Relaxed structures from a DFT study of As on In's site in InSb (F-43m)

They can include metastable forms and reference structures, such as a clean host or a free molecule. Learned potentials proposed many of the starting structures, and made any amorphous part.

A periodic cell (AsIn26Sb27, charge +2), relaxed in r2SCAN+rVV10:
54
Lattice="9.7811 0 -9.7811 0 9.7811 -9.7811 9.7811 9.7811 0" pbc="T T T"
Sb 11.344 11.373 -17.963
Sb 17.963 17.974 -17.975
Sb 14.685 14.666 -17.924
Sb 14.674 11.416 -14.674
Sb 11.428 14.663 -14.678
Sb 17.919 14.668 -14.667
Sb 14.673 17.918 -14.673
Sb 11.399 8.15 -14.641
Sb 8.135 11.403 -14.629
In 6.53 6.525 -13.027
In 9.778 9.78 -13.016
In 13.037 13.028 -13.039
Sb 11.412 4.931 -11.402
Sb 8.145 8.155 -11.405
Sb 14.654 8.162 -11.412
Sb 4.912 11.411 -11.39
Sb 11.408 11.411 -11.416
Sb 17.99 11.373 -11.379
Sb 8.17 14.649 -11.407
Sb 14.661 14.667 -11.422
Sb 11.383 17.972 -11.372
In 9.781 6.553 -9.777
In 6.545 9.788 -9.769
In 13.017 9.782 -9.791
In 9.784 13.016 -9.78
In 6.53 3.264 -9.729
In 3.276 6.506 -9.718
Sb 8.143 4.932 -8.157
Sb 11.419 8.151 -8.152
Sb 14.643 11.408 -8.171
Sb 11.396 14.649 -8.155
Sb 4.908 8.164 -8.15
Sb 8.156 11.412 -8.145
In 6.502 0.061 -6.512
In 3.276 3.276 -6.526
In 9.683 3.274 -6.5
In 0.046 6.515 -6.511
In 6.502 6.524 -6.506
In 13.039 6.521 -6.532
In 3.25 9.725 -6.508
In 9.787 9.779 -6.543
In 6.532 13.031 -6.522
Sb 4.889 4.888 -4.889
Sb 8.165 8.149 -4.918
Sb 11.421 11.403 -4.926
In 3.283 0.059 -3.269
In 0.091 3.273 -3.274
In 3.278 6.521 -3.267
In 9.742 6.514 -3.269
In 6.53 9.724 -3.272
In 6.505 3.279 -3.247
In 6.511 6.506 -0.062
As 0.002 0.002 0
In 3.247 3.265 -0.047

A periodic cell (AsIn26Sb27), relaxed in r2SCAN+rVV10 with forces of up to 0.10 eV/Å left:
54
Lattice="9.7811 0 -9.7811 0 9.7811 -9.7811 9.7811 9.7811 0" pbc="T T T"
In 16.301 16.311 -19.491
Sb 11.28 11.327 -18.07
Sb 14.624 14.617 -17.948
Sb 17.857 17.995 -17.825
In 16.278 13.035 -16.287
In 13.027 16.27 -16.316
In 19.51 16.302 -16.286
Sb 11.391 8.146 -14.676
Sb 14.656 11.366 -14.683
Sb 11.394 14.62 -14.716
Sb 14.671 17.873 -14.673
Sb 8.13 11.423 -14.64
Sb 17.929 14.63 -14.637
In 13.054 13.039 -13.06
In 6.541 6.508 -13.022
In 13.066 6.556 -13.045
In 9.789 9.79 -13.036
In 16.35 9.798 -12.991
In 9.855 16.318 -13.038
Sb 11.528 17.995 -11.478
Sb 11.419 4.927 -11.424
Sb 8.155 8.163 -11.408
Sb 14.696 8.157 -11.385
Sb 4.929 11.425 -11.432
Sb 11.416 11.428 -11.413
Sb 14.709 14.631 -11.413
Sb 8.183 14.738 -11.381
Sb 18.035 11.399 -11.3
In 9.783 6.531 -9.778
In 6.529 9.789 -9.772
In 13.037 9.783 -9.786
In 9.781 13.047 -9.778
In 13.061 16.298 -9.828
As 9.747 19.415 -9.815
In 6.533 3.246 -9.728
Sb 4.888 8.147 -8.169
Sb 11.387 14.726 -8.173
Sb 8.141 4.927 -8.139
Sb 11.413 8.156 -8.148
Sb 8.149 11.427 -8.142
Sb 14.635 11.425 -8.133
In 9.729 3.214 -6.56
In 3.205 9.76 -6.575
In 3.236 3.319 -6.539
In 6.519 6.557 -6.494
In 9.78 9.784 -6.522
In 6.446 0.033 -6.45
Sb 4.893 4.904 -4.888
Sb 8.177 8.159 -4.863
Sb 11.428 11.423 -4.918
In 3.336 0.032 -3.33
In 0.044 3.243 -3.243
In 6.555 3.328 -3.231
In 3.223 3.218 -0.059

A periodic cell (AsIn26Sb27, charge -2), relaxed in r2SCAN+rVV10 with forces of up to 0.14 eV/Å left:
54
Lattice="9.7811 0 -9.7811 0 9.7811 -9.7811 9.7811 9.7811 0" pbc="T T T"
In 16.251 16.345 -19.457
Sb 11.341 11.266 -18.019
Sb 14.601 14.576 -17.951
Sb 17.755 18.025 -17.757
In 13.083 9.849 -16.264
In 19.432 16.369 -16.259
In 16.298 13.073 -16.237
Sb 11.39 8.199 -14.689
Sb 8.089 11.452 -14.661
Sb 11.384 14.569 -14.737
Sb 14.619 17.896 -14.711
Sb 14.778 11.365 -14.561
Sb 17.964 14.632 -14.575
In 9.885 16.345 -13.082
In 16.276 16.292 -13.055
In 13.03 6.597 -13.03
In 9.771 9.833 -13.046
In 13.107 13.076 -13.039
In 19.388 12.848 -12.888
In 16.537 9.905 -12.793
Sb 11.623 18.006 -11.591
Sb 11.353 4.888 -11.499
Sb 4.919 11.462 -11.468
Sb 8.134 8.174 -11.433
Sb 14.688 8.201 -11.389
Sb 11.412 11.464 -11.413
Sb 14.766 14.63 -11.362
Sb 8.172 14.812 -11.385
Sb 18.433 11.027 -10.909
In 16.447 12.834 -9.96
In 3.305 6.577 -9.883
In 9.753 6.493 -9.809
In 6.526 9.828 -9.791
In 13.029 9.81 -9.759
In 9.775 13.106 -9.785
As 0.482 9.008 -9.337
Sb 8.065 4.879 -8.217
Sb 11.376 8.145 -8.177
Sb 4.887 8.198 -8.165
Sb 14.602 11.553 -8.185
Sb 11.327 14.882 -8.221
Sb 8.15 11.464 -8.145
In 9.699 3.208 -6.631
In 3.174 3.45 -6.603
In 12.991 6.472 -6.561
In 6.545 6.589 -6.533
In 9.795 9.808 -6.521
In 16.108 9.899 -6.472
Sb 11.371 11.555 -4.954
Sb 4.876 4.973 -4.909
Sb 8.169 8.199 -4.86
In 3.318 0.139 -3.446
In 6.548 3.397 -3.245
In 3.16 3.218 -0.085

A periodic cell (AsIn26Sb27, charge -2, net moment 2 μB), relaxed in r2SCAN+rVV10 with forces of up to 0.16 eV/Å left:
54
Lattice="9.7811 0 -9.7811 0 9.7811 -9.7811 9.7811 9.7811 0" pbc="T T T"
Sb 10.975 11.226 -18.373
Sb 14.615 14.65 -17.967
Sb 17.841 17.974 -17.805
In 12.82 9.96 -16.517
In 16.238 13.063 -16.273
In 19.459 16.297 -16.204
Sb 11.381 8.231 -14.72
Sb 14.617 11.342 -14.723
Sb 11.374 14.648 -14.726
Sb 14.65 17.922 -14.687
Sb 8.136 11.493 -14.647
Sb 17.922 14.574 -14.578
In 13.034 6.643 -13.059
In 13.068 13.063 -13.1
In 9.767 9.823 -13.038
In 16.297 16.29 -13.043
In 9.708 3.157 -12.866
In 16.423 10.003 -12.912
Sb 11.416 4.944 -11.458
Sb 11.577 17.953 -11.503
Sb 8.143 8.168 -11.416
Sb 14.702 8.236 -11.42
Sb 4.929 11.501 -11.413
Sb 11.414 11.467 -11.419
Sb 14.775 14.564 -11.416
Sb 8.186 14.779 -11.377
Sb 18.308 11.133 -11.036
In 3.379 6.499 -9.863
In 6.7 3.148 -9.847
In 12.926 3.212 -9.779
In 9.779 6.523 -9.784
In 6.53 9.822 -9.783
In 13.052 9.831 -9.775
In 9.803 13.1 -9.76
In 16.274 6.576 -9.736
As 0.755 8.462 -9.045
Sb 4.849 8.234 -8.167
Sb 11.395 8.194 -8.163
Sb 14.658 11.512 -8.161
Sb 11.385 14.816 -8.172
Sb 8.105 4.945 -8.145
Sb 8.147 11.47 -8.139
In 9.78 3.21 -6.636
In 3.22 3.38 -6.556
In 6.43 0.105 -6.455
In 13.01 6.518 -6.548
In 6.509 6.64 -6.518
In 9.788 9.83 -6.502
Sb 4.881 4.979 -4.897
Sb 11.401 11.512 -4.894
Sb 8.144 8.238 -4.848
In 3.339 0.119 -3.34
In 9.831 6.58 -3.281
In 6.546 3.393 -3.241

A periodic cell (AsIn26Sb27, charge -4), relaxed in r2SCAN+rVV10 with forces of up to 0.12 eV/Å left:
54
Lattice="9.7811 0 -9.7811 0 9.7811 -9.7811 9.7811 9.7811 0" pbc="T T T"
In 12.833 12.857 -19.384
Sb 11.006 10.78 -18.474
Sb 14.572 14.654 -17.935
Sb 17.788 18.335 -17.766
In 9.802 12.627 -16.566
In 12.907 9.862 -16.439
In 9.539 6.745 -16.246
In 16.241 13.121 -16.23
In 15.984 19.463 -15.977
Sb 11.315 14.412 -14.873
Sb 14.68 11.32 -14.671
Sb 11.389 8.218 -14.631
Sb 8.014 11.498 -14.632
Sb 17.939 14.67 -14.574
Sb 14.368 17.84 -14.363
In 13.086 13.083 -13.08
In 13.018 6.566 -13.001
In 9.739 9.895 -13.042
In 6.495 6.466 -12.936
In 16.45 9.87 -12.887
In 19.381 12.873 -12.834
In 6.805 13.409 -12.844
Sb 11.889 17.881 -11.887
Sb 11.405 4.829 -11.401
Sb 8.168 8.178 -11.384
Sb 14.631 8.23 -11.372
Sb 11.384 11.525 -11.382
Sb 5.043 11.707 -11.322
Sb 14.856 14.428 -11.3
Sb 8.353 15.243 -11.251
Sb 18.495 10.785 -11.004
In 3.485 6.567 -9.953
As 9.979 17.969 -9.992
In 9.776 6.457 -9.765
In 6.569 9.877 -9.771
In 16.568 12.627 -9.834
In 9.815 13.283 -9.789
In 13.041 9.904 -9.722
In 16.238 6.756 -9.511
Sb 11.321 15.155 -8.267
Sb 8.154 4.77 -8.165
Sb 4.955 8.208 -8.153
Sb 11.389 8.178 -8.156
Sb 8.182 11.597 -8.159
Sb 14.65 11.502 -8.011
In 3.151 3.608 -6.702
In 6.558 6.505 -6.545
In 12.953 6.465 -6.492
In 9.803 9.885 -6.542
Sb 11.36 11.697 -5
Sb 8.164 8.216 -4.948
Sb 4.913 4.948 -4.845
In 9.975 6.561 -3.516
In 3.384 0.538 -3.333

A periodic cell (AsIn26Sb27, charge -3, net moment 1 μB), relaxed in r2SCAN+rVV10 with forces of up to 0.14 eV/Å left:
54
Lattice="9.7811 0 -9.7811 0 9.7811 -9.7811 9.7811 9.7811 0" pbc="T T T"
In 12.88 12.954 -19.479
In 16.29 16.48 -19.36
Sb 11.084 10.963 -18.371
Sb 14.609 14.654 -17.927
Sb 17.797 18.291 -17.802
In 9.737 12.738 -16.496
In 12.937 9.884 -16.402
In 9.556 6.72 -16.275
In 12.945 16.227 -16.276
In 16.262 13.1 -16.228
In 15.989 19.437 -16.034
Sb 11.32 14.439 -14.798
Sb 11.377 8.227 -14.662
Sb 14.698 11.338 -14.647
Sb 8.008 11.442 -14.636
Sb 17.932 14.685 -14.588
Sb 14.389 17.831 -14.403
In 9.946 16.334 -13.172
In 13.104 13.076 -13.05
In 13.024 6.618 -13.013
In 9.75 9.878 -13.028
In 6.493 6.472 -12.942
In 16.476 9.905 -12.866
In 19.378 12.911 -12.855
Sb 11.911 17.894 -11.851
Sb 11.397 4.876 -11.444
Sb 8.163 8.172 -11.387
Sb 14.673 8.228 -11.372
Sb 11.408 11.492 -11.382
Sb 5.017 11.635 -11.349
Sb 14.854 14.456 -11.29
Sb 8.231 14.979 -11.34
Sb 18.487 10.887 -10.993
In 3.468 6.556 -9.918
As 10.136 18.227 -9.871
In 9.776 6.468 -9.77
In 6.568 9.852 -9.764
In 16.53 12.657 -9.822
In 9.812 13.204 -9.783
In 13.052 9.869 -9.72
Sb 11.313 15.077 -8.268
Sb 8.127 4.805 -8.178
Sb 11.394 8.159 -8.153
Sb 4.935 8.216 -8.139
Sb 8.179 11.548 -8.141
Sb 14.638 11.488 -8.017
In 3.143 3.563 -6.697
In 6.575 6.543 -6.535
In 9.801 9.839 -6.527
Sb 11.329 11.689 -5.01
Sb 4.867 4.989 -4.896
Sb 8.181 8.202 -4.887
In 3.366 0.503 -3.401
In 6.644 3.529 -3.202

A periodic cell (AsIn26Sb27, charge -1, net moment 1 μB), relaxed in r2SCAN+rVV10 with forces of up to 0.21 eV/Å left:
54
Lattice="9.7811 0 -9.7811 0 9.7811 -9.7811 9.7811 9.7811 0" pbc="T T T"
In 12.961 12.939 -19.476
In 16.289 16.335 -19.471
Sb 11.123 11.166 -18.235
Sb 14.634 14.628 -17.945
Sb 17.788 17.948 -17.747
In 12.919 9.854 -16.428
In 9.874 12.938 -16.395
In 16.267 13.041 -16.283
In 13.042 16.277 -16.3
In 9.726 6.538 -16.245
Sb 11.411 8.179 -14.676
Sb 14.637 11.353 -14.701
Sb 11.397 14.628 -14.708
Sb 14.687 17.89 -14.658
Sb 8.165 11.487 -14.645
Sb 17.938 14.604 -14.625
In 13.058 13.044 -13.071
In 9.823 3.243 -12.97
In 6.548 6.503 -13.018
In 13.05 6.569 -13.03
In 9.777 9.81 -13.038
In 16.322 9.801 -13.024
In 9.883 16.342 -13.046
Sb 11.601 17.953 -11.532
Sb 11.463 4.896 -11.382
Sb 8.165 8.155 -11.399
Sb 14.689 8.17 -11.379
Sb 11.415 11.441 -11.408
Sb 4.926 11.486 -11.403
Sb 14.722 14.608 -11.408
Sb 8.198 14.792 -11.368
Sb 17.985 11.352 -11.339
In 3.328 6.535 -9.832
In 9.793 6.511 -9.77
In 6.529 9.812 -9.786
In 13.044 9.814 -9.766
In 9.788 13.088 -9.773
In 6.582 3.253 -9.729
Sb 4.894 8.18 -8.15
Sb 11.396 14.768 -8.169
Sb 8.182 4.9 -8.095
Sb 11.418 8.157 -8.14
Sb 8.155 11.441 -8.144
Sb 14.657 11.449 -8.117
In 3.234 3.349 -6.538
In 6.534 6.571 -6.506
In 9.795 9.816 -6.513
In 6.457 0.07 -6.404
Sb 4.899 4.927 -4.88
Sb 8.188 8.167 -4.869
Sb 11.443 11.443 -4.893
In 3.377 0.062 -3.316
In 6.576 3.365 -3.212
As 9.458 9.245 -0.303

A periodic cell (AsIn26Sb27, charge +1, net moment 1 μB), relaxed in r2SCAN+rVV10:
54
Lattice="9.7811 0 -9.7811 0 9.7811 -9.7811 9.7811 9.7811 0" pbc="T T T"
Sb 11.334 11.38 -17.995
Sb 14.669 14.662 -17.924
Sb 17.922 17.985 -17.903
In 9.792 6.523 -16.29
Sb 11.405 8.155 -14.658
Sb 14.682 11.402 -14.663
Sb 11.424 14.662 -14.678
Sb 17.933 14.663 -14.653
Sb 14.676 17.918 -14.669
Sb 8.141 11.418 -14.64
In 6.531 6.521 -13.03
In 9.783 9.784 -13.028
In 13.05 13.035 -13.038
In 9.792 16.309 -13.031
Sb 11.413 4.93 -11.405
Sb 8.146 8.163 -11.409
Sb 14.676 8.156 -11.402
Sb 4.912 11.422 -11.401
Sb 11.413 11.418 -11.412
Sb 8.169 14.683 -11.4
Sb 14.682 14.665 -11.41
Sb 11.452 17.985 -11.412
Sb 18.015 11.396 -11.332
In 3.275 6.519 -9.758
In 9.777 6.548 -9.776
In 6.533 9.789 -9.769
In 13.034 9.779 -9.788
In 9.784 13.034 -9.779
As 9.783 19.515 -9.779
In 6.53 3.264 -9.732
Sb 14.648 11.415 -8.155
Sb 11.399 14.679 -8.157
Sb 8.146 4.927 -8.146
Sb 4.901 8.159 -8.148
Sb 11.417 8.158 -8.148
Sb 8.155 11.42 -8.144
In 6.489 0.047 -6.489
In 3.261 3.283 -6.528
In 9.723 3.267 -6.513
In 6.513 6.531 -6.5
In 13.042 6.521 -6.525
In 3.244 9.759 -6.527
In 9.781 9.78 -6.526
In 6.527 13.039 -6.511
Sb 4.89 4.892 -4.887
Sb 8.168 8.151 -4.888
Sb 11.421 11.413 -4.915
In 3.301 0.047 -3.287
In 0.065 3.262 -3.256
In 3.276 6.531 -3.263
In 6.523 3.287 -3.243
In 6.561 9.759 -3.229
In 3.247 3.265 -0.036
In 6.527 6.524 -0.002

A periodic cell (AsIn63Sb64), relaxed in r2SCAN+rVV10:
128
Lattice="-13.0415 0 13.0415 0 13.0415 13.0415 -13.0415 13.0415 0" pbc="T T T"
In -3.251 3.239 0.048
In -0.052 3.216 3.23
In -9.8 6.557 3.242
In -9.832 13.004 3.207
In -3.332 0.013 3.329
In -6.541 3.287 3.267
In -3.267 6.542 3.274
Sb -4.893 4.904 4.896
Sb -8.152 8.162 4.888
Sb -11.435 11.4 4.888
Sb -14.699 14.672 4.917
In -6.519 0.003 6.519
In -9.776 3.286 6.503
In -3.261 3.291 6.542
In -6.516 6.545 6.524
In -9.781 9.792 6.517
In -13.052 13.034 6.525
In -6.527 13.04 6.513
In -9.792 16.278 6.5
In -13.032 19.532 6.497
Sb -8.144 4.904 8.147
Sb -11.413 8.155 8.142
Sb -14.681 11.402 8.15
Sb -17.93 14.68 8.148
Sb -4.88 8.165 8.16
Sb -8.146 11.41 8.158
Sb -11.418 14.664 8.151
Sb -14.668 17.955 8.171
In -9.707 0.013 9.711
In -12.998 3.237 9.793
In -6.493 3.292 9.775
In -9.767 6.542 9.772
In -13.043 9.778 9.779
In -6.503 9.796 9.793
In -16.303 13.043 9.777
In -9.784 13.037 9.781
In -3.219 13.032 9.823
In -13.042 16.302 9.78
In -6.514 16.281 9.784
In -16.275 19.606 9.805
Sb -11.405 4.914 11.4
Sb -14.676 8.147 11.406
Sb -8.138 8.158 11.415
Sb -17.93 11.403 11.401
Sb -11.413 11.406 11.412
Sb -4.876 11.412 11.439
Sb -21.158 14.674 11.381
Sb -14.672 14.67 11.41
Sb -8.155 14.664 11.416
Sb -11.411 17.933 11.41
Sb -17.91 17.956 11.413
Sb -14.646 21.241 11.434
In -9.807 3.219 12.982
In -13.042 6.528 13.04
In -16.301 9.778 13.04
In -9.782 9.777 13.041
In -19.554 13.034 13.031
In -13.041 13.04 13.04
In -6.527 13.034 13.048
In -16.301 16.302 13.039
In -9.782 16.302 13.041
In -19.585 19.532 13.049
In -6.504 19.538 13.036
In -13.04 19.567 13.04
As -13.049 25.999 13.033
In -16.305 22.824 13.094
Sb -21.191 11.4 14.647
Sb -24.537 14.624 14.58
Sb -14.68 4.913 14.678
Sb -11.408 8.146 14.674
Sb -17.938 8.155 14.669
Sb -14.668 11.406 14.67
Sb -8.153 11.402 14.678
Sb -17.928 14.665 14.665
Sb -11.41 14.67 14.672
Sb -4.919 14.673 14.695
Sb -21.235 17.879 14.655
Sb -14.67 17.934 14.669
Sb -8.168 17.95 14.671
Sb -17.954 21.164 14.68
Sb -11.429 21.233 14.654
Sb -14.746 24.498 14.745
In -19.562 9.792 16.302
In -13.039 9.777 16.302
In -16.299 13.037 16.299
In -9.779 13.041 16.303
In -19.582 16.278 16.288
In -13.041 16.302 16.3
In -22.836 19.525 16.287
In -16.317 19.537 16.31
In -19.58 22.798 16.307
In -13.09 22.822 16.307
Sb -14.666 8.159 17.945
Sb -17.922 11.411 17.937
Sb -11.402 11.403 17.93
Sb -21.23 14.641 17.893
Sb -14.665 14.664 17.93
Sb -8.151 14.677 17.933
Sb -24.467 17.879 17.889
Sb -17.944 17.894 17.931
Sb -11.412 17.948 17.915
Sb -21.204 21.15 17.919
Sb -14.685 21.163 17.948
Sb -17.966 24.421 17.956
In -22.816 22.797 19.545
In -16.286 9.797 19.581
In -13.032 13.035 19.557
In -16.3 16.281 19.568
In -19.566 19.534 19.557
In -13.047 19.539 19.577
In -16.313 22.802 19.572
Sb -14.64 11.414 21.21
Sb -17.912 14.646 21.212
Sb -11.387 14.672 21.17
Sb -21.191 17.894 21.179
Sb -14.666 17.89 21.216
Sb -24.444 21.164 21.17
Sb -17.928 21.155 21.195
Sb -21.164 24.421 21.156
In -22.812 19.538 22.805
In -16.295 19.533 22.829
In -26.025 22.828 22.822
In -19.55 22.802 22.812
Sb -21.173 21.162 24.439
Sb -24.371 24.498 24.383
Sb -14.601 14.651 24.528
Sb -17.907 17.89 24.458
In -22.813 22.819 26.037

A periodic cell (AsIn63Sb64, charge +2), relaxed in r2SCAN+rVV10:
128
Lattice="-13.0415 0 13.0415 0 13.0415 13.0415 -13.0415 13.0415 0" pbc="T T T"
As -0.002 0.004 0.001
In -6.517 6.519 0.001
In -3.253 3.258 0.052
In -9.781 9.781 0.057
In -3.263 0.056 3.26
In -6.529 3.273 3.267
In -0.073 3.263 3.265
In -9.769 6.511 3.271
In -3.278 6.537 3.274
In -12.989 9.783 3.261
In -6.515 9.774 3.275
In -9.79 12.987 3.263
Sb -4.896 4.894 4.892
Sb -8.153 8.152 4.895
Sb -11.416 11.411 4.921
Sb -14.683 14.672 4.925
In -6.522 0.002 6.521
In -9.763 3.274 6.506
In -3.281 3.275 6.538
In -13.037 6.521 6.519
In -6.524 6.522 6.52
In -0.008 6.522 6.523
In -16.301 9.781 6.523
In -9.773 9.771 6.535
In -3.272 9.77 6.511
In -13.048 13.04 6.547
In -6.523 13.04 6.521
In -9.79 16.298 6.521
Sb -4.894 8.149 8.147
Sb -8.15 4.896 8.15
Sb -11.417 8.152 8.153
Sb -14.681 11.408 8.159
Sb -8.152 11.416 8.151
Sb -17.939 14.67 8.156
Sb -11.413 14.674 8.156
Sb -14.672 17.932 8.155
In -9.78 0.057 9.781
In -12.972 3.265 9.777
In -6.516 3.276 9.775
In -16.296 6.52 9.782
In -9.768 6.537 9.77
In -3.275 6.513 9.773
In -19.559 9.781 9.784
In -13.041 9.785 9.784
In -6.53 9.773 9.768
In -0.052 9.784 9.782
In -16.304 13.047 9.785
In -9.787 13.038 9.783
In -3.256 12.987 9.78
In -13.05 16.298 9.785
In -6.522 16.297 9.781
In -9.783 19.558 9.782
Sb -11.408 4.925 11.412
Sb -14.678 8.158 11.408
Sb -8.149 8.155 11.414
Sb -17.928 11.408 11.409
Sb -11.415 11.413 11.412
Sb -4.914 11.413 11.409
Sb -21.17 14.674 11.415
Sb -14.674 14.67 11.415
Sb -8.156 14.674 11.406
Sb -17.935 17.933 11.417
Sb -11.409 17.925 11.406
Sb -14.67 21.167 11.41
In -9.791 3.259 12.99
In -13.043 6.549 13.042
In -6.527 6.52 13.042
In -16.301 9.784 13.047
In -9.784 9.784 13.036
In -3.262 9.78 12.985
In -19.541 13.042 13.042
In -13.043 13.042 13.041
In -6.544 13.04 13.039
In -16.302 16.3 13.04
In -9.783 16.298 13.044
In -13.042 19.536 13.041
Sb -24.508 14.627 14.63
Sb -14.626 24.499 14.623
Sb -14.678 4.925 14.671
Sb -17.936 8.155 14.67
Sb -11.407 8.157 14.675
Sb -21.17 11.415 14.674
Sb -14.671 11.413 14.671
Sb -8.156 11.407 14.673
Sb -17.929 14.675 14.676
Sb -11.412 14.669 14.669
Sb -4.915 14.673 14.668
Sb -21.214 17.913 14.674
Sb -14.675 17.925 14.676
Sb -8.151 17.932 14.666
Sb -17.917 21.206 14.672
Sb -11.414 21.166 14.672
In -9.789 6.52 16.3
In -13.045 9.785 16.299
In -6.524 9.781 16.298
In -16.299 13.039 16.3
In -9.781 13.045 16.298
In -19.564 16.298 16.301
In -13.036 16.298 16.299
In -16.301 19.558 16.3
Sb -14.669 8.154 17.931
Sb -17.932 11.416 17.933
Sb -11.405 11.407 17.925
Sb -21.213 14.671 17.916
Sb -14.673 14.675 17.927
Sb -8.148 14.669 17.928
Sb -24.46 17.914 17.915
Sb -17.933 17.928 17.933
Sb -11.412 17.931 17.93
Sb -21.192 21.188 17.931
Sb -14.673 21.207 17.915
Sb -17.918 24.45 17.915
In -13.038 13.041 19.536
In -9.783 9.781 19.559
In -16.296 16.299 19.562
In -19.563 19.559 19.561
Sb -14.669 11.411 21.163
Sb -17.913 14.671 21.208
Sb -11.404 14.672 21.159
Sb -21.194 17.928 21.188
Sb -14.667 17.914 21.209
Sb -24.452 21.208 21.208
Sb -17.933 21.189 21.191
Sb -21.208 24.45 21.209
Sb -14.617 14.627 24.491
Sb -17.913 17.913 24.45
Sb -21.209 21.207 24.451
Sb -24.5 24.503 24.502

A periodic cell (AsIn63Sb64), relaxed in r2SCAN+rVV10:
128
Lattice="-13.0415 0 13.0415 0 13.0415 13.0415 -13.0415 13.0415 0" pbc="T T T"
In -3.251 3.244 0.024
In -0.028 3.239 3.241
In -9.809 13.015 3.231
In -6.531 3.277 3.265
In -9.79 6.547 3.251
Sb -4.893 4.901 4.893
Sb -8.151 8.162 4.889
Sb -11.43 11.409 4.892
Sb -14.689 14.672 4.899
In -9.776 3.277 6.51
In -3.264 3.278 6.53
In -6.518 6.536 6.524
In -9.787 9.787 6.522
In -13.059 13.04 6.525
In -6.524 13.033 6.518
In -9.786 16.277 6.505
Sb -8.146 4.899 8.148
Sb -11.417 8.149 8.145
Sb -14.683 11.4 8.149
Sb -17.933 14.674 8.145
Sb -4.884 8.163 8.156
Sb -8.153 11.408 8.159
Sb -11.419 14.663 8.152
Sb -14.671 17.943 8.158
In -9.756 0.001 9.755
In -13.018 3.246 9.791
In -6.507 3.277 9.774
In -9.774 6.536 9.775
In -3.247 6.547 9.793
In -13.048 9.775 9.779
In -6.515 9.788 9.793
In -16.306 13.042 9.774
In -9.79 13.036 9.788
In -3.236 13.026 9.806
In -13.045 16.301 9.782
In -6.514 16.276 9.782
Sb -11.408 4.904 11.404
Sb -14.676 8.14 11.405
Sb -8.146 8.151 11.417
Sb -17.93 11.401 11.399
Sb -11.416 11.399 11.412
Sb -4.89 11.415 11.43
Sb -21.178 14.672 11.392
Sb -14.672 14.664 11.409
Sb -8.157 14.664 11.419
Sb -17.923 17.943 11.409
Sb -11.411 17.931 11.41
Sb -14.66 21.219 11.42
In -9.797 3.241 13.009
In -13.043 6.523 13.04
In -16.301 9.776 13.035
In -9.783 9.776 13.045
In -19.553 13.041 13.026
In -13.04 13.036 13.041
In -16.298 16.303 13.036
In -9.784 16.303 13.046
In -19.576 19.546 13.048
In -13.039 19.569 13.04
As -13.048 26.071 13.038
In -6.529 13.041 13.057
In -16.308 22.826 13.063
Sb -24.478 14.651 14.641
Sb -14.678 4.903 14.674
Sb -17.935 8.149 14.663
Sb -11.409 8.141 14.672
Sb -21.186 11.41 14.653
Sb -14.667 11.399 14.666
Sb -8.153 11.4 14.68
Sb -17.925 14.666 14.664
Sb -11.409 14.665 14.673
Sb -4.903 14.673 14.687
Sb -21.206 17.898 14.658
Sb -14.668 17.933 14.668
Sb -8.159 17.942 14.673
Sb -17.936 21.176 14.675
Sb -11.419 21.217 14.662
Sb -14.682 24.464 14.686
In -16.307 6.536 16.308
In -19.558 9.787 16.297
In -13.035 9.776 16.301
In -16.291 13.037 16.295
In -9.775 13.042 16.306
In -3.287 13.04 16.325
In -19.576 16.277 16.296
In -13.036 16.303 16.299
In -22.832 19.531 16.291
In -16.315 19.543 16.309
In -19.574 22.799 16.304
In -13.065 22.821 16.31
Sb -14.664 8.152 17.935
Sb -17.921 11.409 17.928
Sb -11.4 11.403 17.929
Sb -21.21 14.638 17.912
Sb -14.661 14.666 17.927
Sb -8.148 14.675 17.933
Sb -24.465 17.899 17.916
Sb -17.937 17.898 17.931
Sb -11.409 17.943 17.924
Sb -21.199 21.157 17.925
Sb -14.681 21.174 17.935
Sb -17.946 24.429 17.939
In -26.074 19.546 19.547
In -16.289 9.789 19.568
In -13.024 13.041 19.556
In -6.521 13.04 19.56
In -16.302 16.277 19.569
In -19.564 19.537 19.559
In -13.051 19.546 19.573
In -22.819 22.801 19.55
In -16.31 22.802 19.567
Sb -14.652 11.415 21.192
Sb -17.921 14.642 21.202
Sb -11.395 14.675 21.181
Sb -21.19 17.897 21.184
Sb -14.667 17.901 21.199
Sb -24.446 21.178 21.187
Sb -17.93 21.16 21.193
Sb -21.184 24.43 21.178
In -22.812 19.542 22.807
In -16.297 19.532 22.828
In -26.059 22.827 22.819
In -19.555 22.803 22.815
Sb -21.188 21.174 24.441
Sb -24.436 24.468 24.445
Sb -14.649 14.664 24.474
Sb -17.925 17.901 24.457
In -19.55 19.546 26.074
In -22.811 22.821 26.061
